Relaxed structures: SnSi2CGe2

Films of SnSi2CGe2 with (11-20) faces were cut to different thicknesses. Each has the bulk's composition, and bare surfaces. Indices refer to the conventional cell of the ordered crystal (P3m1). The in-plane lattice was held at the bulk's, and all atoms relaxed.

The (11-20) surface of SnSi2CGe2 (P3m1), 3.8 Å film, relaxed in PBEsol (GPAW):
12
Lattice="9.3492 0 0 0 6.578 0 0 0 14.899" pbc="T T F"
Ge 5.412 0.815 6.069
Ge 2.294 3.077 6.075
C 8.209 5.389 6.956
Si 3.335 1.198 7.22
Sn 0.008 3.684 7.297
Si 6.452 5.572 7.281
Sn 0.008 0.395 7.602
Si 6.452 2.283 7.618
Si 3.335 4.487 7.679
C 8.209 2.1 7.943
Ge 5.412 4.104 8.83
Ge 2.294 6.366 8.823

The (11-20) surface of SnSi2CGe2 (P3m1), 5.7 Å film, relaxed in PBEsol (GPAW):
18
Lattice="9.3492 0 0 0 6.578 0 0 0 16.7979" pbc="T T F"
Ge 2.41 3.357 5.99
Ge 5.662 1.367 6.099
Sn 9.147 3.4 6.758
Si 6.443 5.765 6.843
C 8.175 5.303 6.851
Si 3.398 1.397 7.107
Si 6.506 1.884 8.399
C 8.39 2.078 8.399
Si 2.879 3.732 8.399
Ge 5.355 4.172 8.399
Ge 2.427 6.188 8.399
Sn 9.15 6.547 8.399
Si 3.398 1.397 9.691
C 8.175 5.303 9.947
Sn 9.147 3.4 10.04
Si 6.443 5.765 9.955
Ge 5.662 1.367 10.698
Ge 2.41 3.357 10.808

The (11-20) surface of SnSi2CGe2 (P3m1), 7.6 Å film, relaxed in PBEsol (GPAW):
24
Lattice="9.3492 0 0 0 6.578 0 0 0 18.6969" pbc="T T F"
Ge 2.329 3.331 5.891
Ge 5.729 1.375 6.083
Si 3.411 1.407 6.864
Sn 9.152 3.397 6.903
C 8.198 5.318 6.917
Si 6.473 5.771 6.87
Si 3.057 4.044 8.173
Sn 9.104 0 8.395
Si 6.456 2.066 8.36
Ge 5.461 4.255 8.376
Ge 2.403 6.405 8.384
C 8.346 2.1 8.471
C 8.346 5.389 10.226
Ge 5.461 0.966 10.321
Ge 2.403 3.116 10.313
Sn 9.104 3.289 10.302
Si 6.456 5.355 10.337
Si 3.057 0.755 10.524
Sn 9.152 0.108 11.793
C 8.198 2.029 11.78
Si 6.473 2.482 11.827
Si 3.411 4.696 11.833
Ge 5.729 4.664 12.614
Ge 2.329 0.042 12.806
